Relaxed structures: FeAs2

In FeAs2, one As atom in 16 was replaced by Si or S. All runs used one cell of 24 atoms, in which the atoms and the lattice relaxed.

Si substituting for As in FeAs2 (Pnnm), 1 in 16, relaxed in PBEsol (VASP):
24
Lattice="-5.2667 0.0007 -5.6543 5.2667 -0.0007 -5.6543 5.2674 -5.9008 0" pbc="T T T"
As 3.584 -5.069 -9.901
Fe 2.62 -2.946 -9.894
As 1.679 -0.815 -9.9
Fe 5.265 -5.896 -8.484
As 4.313 -2.125 -8.486
As 0.947 -3.764 -8.433
As 3.579 -5.076 -7.064
Fe 2.641 -2.948 -7.07
As 1.683 -0.825 -7.066
Fe -0.003 -5.891 -5.654
Si 0.979 -3.791 -5.654
As 6.216 -3.77 -5.654
As -0.914 -2.191 -5.654
As 4.309 -2.137 -5.654
Fe -0.002 -0.002 -5.654
As 3.579 -5.076 -4.244
Fe 2.641 -2.948 -4.238
As 1.683 -0.825 -4.242
As 0.947 -3.764 -2.875
Fe 5.265 -5.896 -2.824
As 4.313 -2.125 -2.822
As 3.584 -5.069 -1.408
Fe 2.62 -2.946 -1.415
As 1.679 -0.815 -1.408

S substituting for As in FeAs2 (Pnnm), 1 in 16, spin-polarized, relaxed in PBEsol (VASP):
24
Lattice="-5.2102 0.0174 -5.7256 5.2102 -0.0174 -5.7256 5.2297 -5.899 0" pbc="T T T"
As 3.567 -5.07 -10.014
Fe 2.633 -2.954 -9.999
As 1.681 -0.829 -10.013
Fe 5.229 -5.898 -8.591
As 0.944 -3.77 -8.619
As 4.273 -2.14 -8.566
As 3.559 -5.077 -7.154
As 1.662 -0.832 -7.156
Fe 2.554 -2.974 -7.087
Fe 0.064 -5.816 -5.726
As 6.171 -3.779 -5.726
S 0.99 -3.738 -5.726
As -0.947 -2.12 -5.726
As 4.289 -2.11 -5.726
Fe 0.001 -0.017 -5.726
Fe 2.554 -2.974 -4.364
As 3.559 -5.077 -4.298
As 1.662 -0.832 -4.295
Fe 5.229 -5.898 -2.86
As 4.273 -2.14 -2.886
As 0.944 -3.77 -2.833
Fe 2.633 -2.954 -1.452
As 3.567 -5.07 -1.437
As 1.681 -0.829 -1.438
